Relaxed structures: SrBiNO5

One point defect at a time was put into SrBiNO5: O vacancy (site 5 of 6); O vacancy (site 6 of 6); Bi vacancy. The perfect cell has 32 atoms. Its lattice was held, and the atoms relaxed.

SrBiNO5 (started in P1), relaxed in PBEsol:
{"group": "Cm", "cell": {"a": 5.681, "b": 14.448, "c": 5.791, "beta": 90.48}, "sites": [["Bi", "4b", 0.4945, 0.1813, 0.5097], ["N", "2a", 0.0155, 0.5, 0.9787], ["N", "2a", 0.0186, 0, 0.4804], ["O", "2a", 0.2123, 0.5, 0.8811], ["O", "2a", 0.4496, 0.5, 0.2719], ["O", "4b", 0.0533, 0.0754, 0.5805], ["O", "4b", 0.247, 0.2513, 0.7425], ["O", "4b", 0.2471, 0.2522, 0.2763], ["O", "4b", 0.4195, 0.0757, 0.0269], ["Sr", "4b", 0.4962, 0.3428, 0.0069]]}

A neutral O vacancy (site 5 of 6) in SrBiNO5 (P1), 32-atom cell, relaxed in HSE06:
31
Lattice="2.8463 7.3444 0.0221 5.6861 0 -5.7882 -5.6993 0 -5.8767" pbc="T T T"
O 1.393 3.615 -10.17
O 0.209 1.082 -9.306
O 3.098 6.275 -9.179
Bi -0.15 4.571 -8.858
Bi 2.794 2.684 -8.752
N 0.059 0.031 -8.675
O -0.28 0.081 -7.474
O 1.364 3.696 -7.496
O -1.455 3.648 -7.317
O 4.236 3.647 -7.339
Sr 2.676 5.14 -5.974
O -3.326 1.054 -5.929
O 2.33 1.057 -5.947
Sr 5.77 2.252 -5.925
O -0.416 6.24 -5.873
O 5.138 6.242 -5.899
Sr -0.011 2.341 -5.814
Sr -2.863 5.016 -5.84
N 5.718 7.316 -5.67
N 0.103 7.341 -5.649
O -1.599 0.04 -5.184
O 6.86 7.303 -5.191
O 1.447 3.78 -4.323
O -1.427 3.657 -4.235
O 0.329 1.081 -3.364
O 3.153 6.271 -3.418
Bi 2.94 2.772 -2.989
Bi -0.009 4.66 -2.929
N 3.002 7.33 -2.8
O 1.44 3.686 -1.652
O 2.676 7.293 -1.592

A neutral O vacancy (site 5 of 6) in SrBiNO5 (P1), 32-atom cell, relaxed in PBEsol:
31
Lattice="2.8405 7.2238 0.0213 5.6758 0 -5.7489 -5.6862 0 -5.834" pbc="T T T"
O 1.38 3.561 -10.12
O 0.229 1.105 -9.232
O 3.111 6.148 -9.114
Bi -0.155 4.527 -8.797
Bi 2.779 2.615 -8.689
N 0.061 0.036 -8.605
O -0.31 0.082 -7.395
O 1.352 3.645 -7.42
O -1.459 3.582 -7.26
O 4.219 3.587 -7.265
O -3.311 1.072 -5.93
O 2.337 1.076 -5.935
Sr 5.742 2.201 -5.879
Sr 2.671 5.069 -5.921
O -0.399 6.108 -5.856
O 5.147 6.114 -5.861
Sr -0.019 2.287 -5.774
Sr -2.863 4.949 -5.804
N -2.729 0.005 -5.637
N 5.724 7.207 -5.633
O -1.583 0.056 -5.106
O 6.874 7.205 -5.127
O 1.433 3.714 -4.312
O -1.432 3.595 -4.23
O 0.413 1.058 -3.357
O 3.128 6.1 -3.401
Bi 2.915 2.692 -2.976
Bi -0.019 4.614 -2.907
N 3.005 7.186 -2.789
O 1.43 3.624 -1.619
O 2.641 7.171 -1.572

A neutral O vacancy (site 5 of 6) in SrBiNO5 (P1), 32-atom cell, relaxed in r2SCAN:
31
Lattice="2.8429 7.2353 0.0225 5.6784 0 -5.7831 -5.6932 0 -5.873" pbc="T T T"
O 1.393 3.549 -10.171
O 0.256 1.052 -9.316
O 3.05 6.119 -9.13
Bi -0.139 4.528 -8.855
N 0.048 0.016 -8.658
Bi 2.8 2.613 -8.746
O -0.315 0.11 -7.451
O 1.359 3.629 -7.484
O -1.457 3.597 -7.319
O 4.229 3.601 -7.327
O -3.302 1.073 -5.997
Sr 2.67 5.082 -5.973
O 2.348 1.074 -5.939
Sr 5.742 2.202 -5.918
O -0.408 6.129 -5.876
O 5.163 6.129 -5.896
Sr -0.019 2.291 -5.809
Sr -2.868 4.96 -5.839
N -2.732 0.011 -5.679
N 5.737 7.216 -5.651
O -1.593 0.062 -5.144
O 6.881 7.209 -5.143
O 1.445 3.724 -4.328
O -1.424 3.611 -4.242
O 0.341 1.088 -3.354
O 3.126 6.149 -3.435
Bi 2.931 2.701 -2.992
Bi -0.004 4.626 -2.929
N 2.974 7.215 -2.806
O 1.436 3.63 -1.646
O 2.611 7.17 -1.592

A neutral O vacancy (site 5 of 6) in SrBiNO5 (P1), 32-atom cell, relaxed in r2SCAN+D3(BJ)-ATM:
31
Lattice="2.8354 7.1807 0.0225 5.6633 0 -5.7682 -5.6783 0 -5.8581" pbc="T T T"
O 1.391 3.522 -10.146
O 0.261 1.048 -9.288
O 3.039 6.061 -9.1
Bi -0.135 4.504 -8.835
Bi 2.796 2.583 -8.724
N 0.043 0.014 -8.631
O 1.357 3.601 -7.466
O -0.333 0.112 -7.428
O -1.452 3.571 -7.304
O 4.219 3.575 -7.308
O -3.289 1.073 -6.001
Sr 2.666 5.045 -5.956
O 2.351 1.076 -5.933
Sr 5.719 2.185 -5.899
O -0.404 6.075 -5.87
O 5.157 6.076 -5.882
Sr -0.019 2.27 -5.796
Sr -2.862 4.926 -5.826
N -2.724 0.013 -5.669
N 5.728 7.164 -5.635
O -1.594 0.066 -5.115
O 6.866 7.159 -5.113
O 1.443 3.695 -4.318
O -1.418 3.584 -4.232
O 3.11 6.09 -3.424
O 0.35 1.083 -3.345
Bi 2.926 2.669 -2.987
Bi -0.001 4.603 -2.923
N 2.958 7.158 -2.798
O 1.433 3.601 -1.643
O 2.58 7.117 -1.588

A neutral O vacancy (site 6 of 6) in SrBiNO5 (P1), 32-atom cell, relaxed in HSE06:
31
Lattice="2.8463 7.3444 0.0221 5.6861 0 -5.7882 -5.6993 0 -5.8767" pbc="T T T"
O 1.371 3.702 -10.122
O 0.196 1.099 -9.227
O 3.072 6.29 -9.206
Bi 2.781 2.695 -8.78
Bi -0.055 4.677 -8.8
N 0.038 0.02 -8.649
O -1.46 3.67 -7.469
O 1.379 3.713 -7.452
O -0.307 0.014 -7.448
O 4.226 3.642 -7.424
O 2.376 1.133 -6.024
O -3.301 1.061 -5.892
Sr 2.786 5.022 -5.865
Sr -2.869 5.054 -5.886
O -0.426 6.243 -5.868
Sr -0.037 2.319 -5.835
Sr 5.659 2.313 -5.838
O 5.116 6.326 -5.841
N 2.888 0.045 -5.721
N 0.113 7.332 -5.623
O 4.046 0.021 -5.274
O -1.598 0.002 -5.14
O -1.458 3.662 -4.301
O 1.391 3.726 -4.276
O 4.216 3.708 -4.266
O 0.435 0.947 -3.436
Bi -0.059 4.668 -2.955
Bi 2.797 2.709 -2.936
N 3.104 7.182 -2.893
O 2.793 7.21 -1.684
O 1.395 3.725 -1.611

A neutral O vacancy (site 6 of 6) in SrBiNO5 (P1), 32-atom cell, relaxed in PBEsol:
31
Lattice="2.8405 7.2238 0.0213 5.6758 0 -5.7489 -5.6862 0 -5.834" pbc="T T T"
O 1.351 3.661 -10.073
O 0.178 1.127 -9.138
O 3.071 6.17 -9.127
Bi 2.75 2.634 -8.718
Bi -0.079 4.642 -8.736
N 0.019 0.029 -8.563
O -0.351 0.015 -7.352
O -1.472 3.617 -7.389
O 4.201 3.584 -7.351
O 1.358 3.671 -7.374
O 2.385 1.137 -6.048
O -3.308 1.08 -5.816
Sr -0.042 2.275 -5.801
Sr 5.633 2.275 -5.791
Sr -2.876 4.988 -5.841
Sr 2.769 4.965 -5.813
O -0.419 6.115 -5.798
O 5.135 6.185 -5.841
N 2.906 0.045 -5.723
N 0.112 7.222 -5.542
O 4.073 0.036 -5.251
O -1.585 0.022 -5.035
O -1.468 3.597 -4.294
O 4.194 3.648 -4.257
O 1.375 3.66 -4.268
O 0.58 0.821 -3.522
Bi 2.775 2.638 -2.911
Bi -0.078 4.62 -2.938
N 3.183 6.974 -2.897
O 2.824 7.106 -1.692
O 1.374 3.667 -1.576

A neutral O vacancy (site 6 of 6) in SrBiNO5 (P1), 32-atom cell, relaxed in r2SCAN:
31
Lattice="2.8429 7.2353 0.0225 5.6784 0 -5.7831 -5.6932 0 -5.873" pbc="T T T"
O 1.362 3.653 -10.117
O 0.179 1.121 -9.2
O 3.064 6.182 -9.185
Bi 2.775 2.638 -8.768
Bi -0.06 4.644 -8.788
N 0.016 0.029 -8.625
O -1.464 3.621 -7.452
O -0.352 0.018 -7.416
O 4.215 3.603 -7.407
O 1.372 3.667 -7.433
O 2.421 1.159 -6.027
O -3.316 1.069 -5.9
Sr -2.878 4.993 -5.879
O -0.415 6.122 -5.876
O 5.13 6.222 -5.867
Sr -0.039 2.273 -5.834
Sr 5.633 2.268 -5.827
Sr 2.772 4.982 -5.843
N 2.917 0.052 -5.721
N 0.107 7.229 -5.615
O 4.074 0.012 -5.238
O -1.603 0.024 -5.097
O -1.457 3.613 -4.302
O 1.386 3.662 -4.275
O 4.208 3.661 -4.265
O 0.503 0.831 -3.533
Bi -0.057 4.63 -2.95
Bi 2.795 2.639 -2.93
N 3.103 6.993 -2.922
O 2.756 7.114 -1.712
O 1.386 3.66 -1.6

A neutral O vacancy (site 6 of 6) in SrBiNO5 (P1), 32-atom cell, relaxed in r2SCAN+D3(BJ)-ATM:
31
Lattice="2.8354 7.1807 0.0225 5.6633 0 -5.7682 -5.6783 0 -5.8581" pbc="T T T"
O 1.358 3.627 -10.093
O 0.179 1.119 -9.171
O 3.052 6.127 -9.153
Bi -0.059 4.622 -8.766
Bi 2.769 2.608 -8.747
N 0.006 0.029 -8.597
O -0.379 0.02 -7.393
O -1.459 3.598 -7.433
O 1.368 3.641 -7.415
O 4.204 3.576 -7.389
O 2.419 1.155 -6.024
O -3.297 1.076 -5.89
Sr -2.874 4.96 -5.863
O -0.413 6.074 -5.866
O 5.128 6.164 -5.875
Sr 5.617 2.249 -5.813
Sr -0.041 2.254 -5.822
Sr 2.763 4.948 -5.829
N 2.914 0.051 -5.711
N 0.11 7.178 -5.597
O 4.061 0.014 -5.202
O -1.601 0.023 -5.062
O -1.453 3.586 -4.293
O 1.383 3.632 -4.266
O 4.197 3.635 -4.255
O 0.527 0.794 -3.542
Bi 2.791 2.609 -2.923
Bi -0.054 4.607 -2.944
N 3.095 6.922 -2.905
O 2.732 7.081 -1.704
O 1.383 3.632 -1.596
